Orthorhombic Ge3ZnO4 from first principles

Ge3ZnO4 was modelled from Sn3ZnO4 (Pmm2; itself made from SnO by substitution) by replacing Sn by Ge.

Our DFT code relaxed the cell in rVV10, with our DFT code's soft PAW datasets, plane waves to 420 eV, Gaussian smearing of 0.02 eV. That geometry also served for the hybrid HSE06@PBE (GPAW) and mBJ (VASP).

Computing times, on virtual CPUs of a shared Intel Xeon (Granite Rapids) server
Method | k-points | One run
rVV10 (our DFT code) | 7×4×6 | 1.9 min on 1 CPU
mBJ (VASP) | 7×4×6 | not given
HSE06@PBE (GPAW) | 4×2×3 | not given
One run is the wall time to compute the 8-atom cell from scratch, at fixed geometry with those k-points, plus any analysis of its bands, orbitals and charges, which differs between methods.

The cell's proportions changed by 25% as it relaxed. A machine-learned potential finds that this structure, once disturbed, distorts and gains at least 94 meV per atom. The geometry comes from the rVV10 functional, which tends to make lattice constants too large, by up to about 3%.

The crystal is orthorhombic (Pmm2). Its primitive cell in JSON:
{"lattice_angstrom": [[4.0994, 0.0, 0.0], [0.0, 6.694, 0.0], [0.0, 0.0, 4.5609]], "species": ["O", "O", "O", "O", "Zn", "Ge", "Ge", "Ge"], "fractional": [[0.5, 0.0, 0.0632], [0.0, 0.7325, 0.9632], [0.5, 0.5, 0.0471], [0.0, 0.2675, 0.9632], [0.0, 0.0, 0.1453], [0.5, 0.7445, 0.7919], [0.5, 0.2555, 0.7919], [0.0, 0.5, 0.2342]]}

Property | rVV10 | HSE06@PBE | mBJ
Band gap (eV) | 0.97 | 1.71 | 1.94
Formation energy (eV/atom) | −1.194 | n/a | n/a
Volume per atom (Å³) | 15.64 | n/a | n/a
Harmonic-mean electron mass (m_e) | 0.796 | n/a | 0.680
Harmonic-mean hole mass (m_e) | 0.83 | n/a | 0.82

In rVV10 the gap is indirect; the valence edge is mainly O p and Ge s; the conduction edge is mainly Ge p and O p.